Computed properties of Ru2Au2CdGe (P-6m2)

Ru2Au2CdGe was built from Ni2Cu2CdGe (P-6m2; itself made from Ni2In by substitution) by replacing Cu by Au, then replacing Ni by Ru.

PBE: plane-wave DFT (Quantum ESPRESSO), gave the structure
MACE-MPA-0: machine-learned potential, relaxed for itself

Computing times, on virtual CPUs of a shared server
Method | k-points | One run
PBE (Quantum ESPRESSO) | 11×11×7 | 1.9 min on 4 CPUs
MACE-MPA-0 | n/a | under 1 s on 1 CPU
One run is the wall time to compute the 6-atom cell from scratch, at fixed geometry with those k-points, plus any analysis of its bands, orbitals and charges, which differs between methods.

A machine-learned potential finds that this structure, once disturbed, distorts and gains at least 86 meV per atom. The density of states is a broadened average over interpolated bands, and can be 20% or more from the value at the Fermi level itself. The orbitals' densities at the program's own Fermi level add up to more than the PBE density of states. Two such values in three are over 10% too low, and some by half.

Method | Formation energy (eV/atom) | Volume per atom (Å³) | Bulk modulus (GPa) | Density of states at E_F (states/eV per atom)
PBE | 0.274 | 16.43 | n/a | 0.58
MACE-MPA-0 | 0.271 | 16.40 | 156 | n/a

It has no band gap in PBE, and the states at the Fermi level are mainly Ru d.

At 0 K, MACE-MPA-0 finds it unstable, with imaginary vibration at the zone centre (down to 85i cm⁻¹). In PBE it is unstable against its elements.

The crystal is hexagonal (P-6m2). Its primitive cell in POSCAR format:
Ru2Au2CdGe
1.0
4.54 0 0
-2.27 3.9317 0
0 0 5.5224
Ru Au Ge Cd
2 2 1 1
Direct
0.6667 0.3333 0.5
0.3333 0.6667 0
0 0 0.2517
0 0 0.7483
0.6667 0.3333 0
0.3333 0.6667 0.5